Trigonal BeZn5Se2Te4 from first principles

This crystal was built from MgZn5Se2Te4 (P3m1; itself made from ZnTe by substitution) by replacing Mg by Be.

How was it computed?
We optimised the atoms and lattice with plane-wave r2SCAN in VASP, keeping the symmetry. We then ran G0W0@r2SCAN (VASP) on the result. For comparison we relaxed it with PBEsol (GPAW).

Computing times, on virtual CPUs of a shared Intel Xeon server
Method | k-points | One run
r2SCAN (VASP) | 8×8×1 | not given
r2SCAN (GPAW) | 8×8×1 | 2.8 min on 6 CPUs
PBEsol (GPAW) | 8×8×1 | 3 min on 2 CPUs
SCAN (VASP) | 8×8×1 | not given
MVS (VASP) | 8×8×1 | not given
PBEsol0 (VASP) | 4×4×1 | not given
HSE06 (VASP) | 4×4×1 | not given
G0W0@r2SCAN (VASP) | 3×3×1 | not given
evGW0@r2SCAN (VASP) | 3×3×1 | not given
One run is the wall time to compute the 12-atom cell from scratch, at fixed geometry with those k-points, plus any analysis of its bands, orbitals and charges, which differs between methods. Semilocal runs correct the energies, forces and stresses of HSE06 (VASP) for a coarse k-mesh, and a single run's time leaves them out.

The G0W0@r2SCAN gap is rough, as its basis and k-mesh aren't fully converged. Spin-orbit coupling is left out of the properties listed below, though the crystal holds Te.

Where are the atoms?
The crystal is trigonal (P3m1). Its primitive cell in POSCAR format:
BeZn5Se2Te4
1.0
-2.0796 3.6019 0
-2.0796 -3.6019 0
0 0 20.5368
Be Zn Se Te
1 5 2 4
Direct
0.3333 0.6667 0.3396
0.3333 0.6667 0.9975
0.6667 0.3333 0.1737
0.6667 0.3333 0.5077
0.3333 0.6667 0.6638
0.6667 0.3333 0.8203
0.6667 0.3333 0.6271
0.3333 0.6667 0.7837
0.3333 0.6667 0.1256
0.6667 0.3333 0.3023
0.3333 0.6667 0.4594
0.6667 0.3333 0.9494

What does the calculation predict?
Method | Band gap (eV) | Formation energy (eV/atom) | Volume per atom (Å³) | Harmonic-mean electron mass (m_e)
r2SCAN | 1.27 | −0.609 | 25.64 | 0.156
G0W0@r2SCAN | 1.99 | n/a | n/a | n/a
PBEsol | 0.78 | −0.453 | 25.00 | 0.117

In r2SCAN the gap is direct; the valence edge is mainly Te p; the conduction edge is mainly Zn s and Se s. The self-consistent evGW0@r2SCAN in the program VASP gives a band gap of 2.13 eV.

What is known of its stability?
At 0 K, the machine-learned potential PET-MAD-S 1.6 finds no imaginary vibration in a supercell of 48 atoms.